Ba2HfPbO6 (Fm-3m)

This crystal was built from BaTiO3 (Pm-3m) by replacing 50% of the Ti by Zr in an ordered pattern, then replacing Zr by Hf, then replacing Ti by Pb.

Method
We optimised the atoms and lattice with plane-wave PBE in VASP, keeping the symmetry. We then ran the hybrid PBE0 (VASP) on the result. For comparison we relaxed it with the machine-learned potential SevenNet-l3i5.

Computing times, on virtual CPUs of a shared server
Method | k-points | One run
PBE (VASP) | 6×6×6 | 2 min on 1 CPU
r2SCAN (VASP) | 6×6×6 | 5.8 min on 1 CPU
PBE0 (VASP) | 3×3×3 | 5.3 min on 2 CPUs
SevenNet-l3i5 | n/a | under 1 s on 1 CPU
One run is the wall time to compute the 10-atom cell from scratch, at fixed geometry with those k-points, plus any analysis of its bands, orbitals and charges, which differs between methods.

Spin-orbit coupling is left out of the properties listed below, though the crystal holds Pb. A static permittivity above about 25 can be sensitive to the pseudopotentials for Ba and Hf. Programs then differ by 10 to 40%, and two that agree can share an error.

Structure
The crystal is cubic (Fm-3m). Its primitive cell in POSCAR format:
Ba2HfPbO6
1.0
-3.0128 -3.0128 4.2607
3.0128 -3.0128 4.2607
-3.0128 3.0128 4.2607
O Hf Pb Ba
6 1 1 2
Direct
0.4872 0.7564 0.7564
0.5128 0.2436 0.2436
0 0.2436 0.7564
0 0.7564 0.2436
0 0.2436 0.2436
0 0.7564 0.7564
0 0 0
0 0.5 0.5
0.5 0.25 0.75
0.5 0.75 0.25

Hf has 6 O at 2.08 Å; Pb has 6 O at 2.19 Å.

Properties
Property | Method and value
Band gap (eV) | PBE gives 1.98, PBE0 gives 4.17
Formation energy (eV/atom) | PBE gives −2.555, SevenNet-l3i5 gives −2.544
Volume per atom (Å³) | PBE gives 15.47, SevenNet-l3i5 gives 15.61
Mean static permittivity | PBE gives 45.3
Bulk modulus (GPa) | PBE gives 130, SevenNet-l3i5 gives 137
Harmonic-mean electron mass (m_e) | PBE gives 0.302

In PBE the gap is direct; the valence edge is mainly O p; the conduction edge is mainly Pb s and O p.

Stability
At 0 K, PBE finds it unstable, with imaginary vibration at the zone centre (down to 92i cm⁻¹).